Relaxed structures: NbWS3Se

One point defect at a time was put into a sheet of NbWS3Se: W vacancy; Nb vacancy. The perfect cell has 36 atoms. Its lattice was held, and the atoms relaxed.

A sheet of NbWS3Se, relaxed in PBE:
36
Lattice="5.7388 -9.9346 0 5.7388 9.9346 0 0 0 16.2763" pbc="T T F"
Se 4.814 -8.279 6.497
Se 4.814 -4.967 6.497
Se 4.814 -1.656 6.497
Se 4.814 1.656 6.497
Se 4.814 4.967 6.497
Se 4.814 8.279 6.497
S 1.992 -3.312 6.639
S 7.731 -3.312 6.639
S 1.992 0 6.639
S 7.731 0 6.639
S 1.992 3.312 6.639
S 7.731 3.312 6.639
W 3.836 -6.623 8.193
Nb 6.804 -4.967 8.206
W 3.836 -3.312 8.193
Nb 1.065 -1.656 8.206
Nb 6.804 -1.656 8.206
W 3.836 0 8.193
W 9.575 0 8.193
Nb 1.065 1.656 8.206
Nb 6.804 1.656 8.206
W 3.836 3.312 8.193
Nb 6.804 4.967 8.206
W 3.836 6.623 8.193
S 4.806 -8.279 9.686
S 4.806 -4.967 9.686
S 4.806 -1.656 9.686
S 4.806 1.656 9.686
S 4.806 4.967 9.686
S 4.806 8.279 9.686
S 2 -3.312 9.771
S 7.739 -3.312 9.771
S 2 0 9.771
S 7.739 0 9.771
S 2 3.312 9.771
S 7.739 3.312 9.771

A neutral W vacancy in a sheet of NbWS3Se, 36-atom cell, relaxed in PBE:
35
Lattice="5.7388 -9.9346 0 5.7388 9.9346 0 0 0 16.2763" pbc="T T F"
Se 4.842 -8.267 6.525
Se 4.849 -4.971 6.466
Se 4.876 -1.661 6.477
Se 4.876 1.661 6.477
Se 4.849 4.971 6.466
Se 4.842 8.267 6.525
S 7.743 -3.351 6.583
S 1.946 0 6.647
S 7.757 0 6.623
S 7.743 3.351 6.583
S 2.041 -3.232 6.701
S 2.041 3.232 6.701
Nb 6.833 -4.978 8.191
W 3.899 -3.353 8.218
W 9.548 -3.319 8.168
Nb 6.804 -1.697 8.155
W 9.608 0 8.206
Nb 6.804 1.697 8.155
W 9.548 3.319 8.168
W 3.899 3.353 8.218
Nb 6.833 4.978 8.191
Nb 1.058 -1.515 8.292
Nb 1.058 1.515 8.292
S 4.747 -1.647 9.55
S 4.747 1.647 9.55
S 4.837 -5.023 9.687
S 10.482 -1.697 9.697
S 7.685 0 9.72
S 10.482 1.697 9.697
S 4.837 5.023 9.687
S 2.042 -3.285 9.777
S 7.718 -3.325 9.768
S 2.042 3.285 9.777
S 7.718 3.325 9.768
S 1.686 0 10.058

A neutral Nb vacancy in a sheet of NbWS3Se, 36-atom cell, relaxed in PBE:
35
Lattice="5.7388 -9.9346 0 5.7388 9.9346 0 0 0 16.2763" pbc="T T F"
Se 4.82 -5.014 6.503
Se 4.81 -1.673 6.499
Se 10.474 1.656 6.476
Se 4.81 4.984 6.499
Se 4.82 8.326 6.503
S 2.003 -3.311 6.629
S 7.742 -3.312 6.629
S 2.042 -0.065 6.59
S 7.695 0.023 6.626
Se 4.731 1.656 6.57
S 7.695 3.288 6.626
S 2.042 3.376 6.59
Nb 6.865 -5.023 8.185
W 3.835 -3.334 8.189
W 9.574 -3.289 8.189
Nb 6.817 -1.667 8.19
Nb 1.126 -1.6 8.185
W 9.535 0.027 8.189
Nb 6.77 1.656 8.221
W 9.535 3.284 8.189
Nb 6.817 4.978 8.19
W 3.778 -0.074 8.252
W 3.778 3.386 8.252
S 4.813 -8.279 9.602
S 4.827 -5.018 9.668
S 4.853 -1.706 9.69
S 4.743 1.656 9.701
S 4.853 5.018 9.69
S 4.827 8.329 9.668
S 2.01 -3.302 9.763
S 7.749 -3.321 9.763
S 2.072 -0.066 9.836
S 7.713 -0.004 9.781
S 7.713 3.316 9.781
S 2.072 3.378 9.836
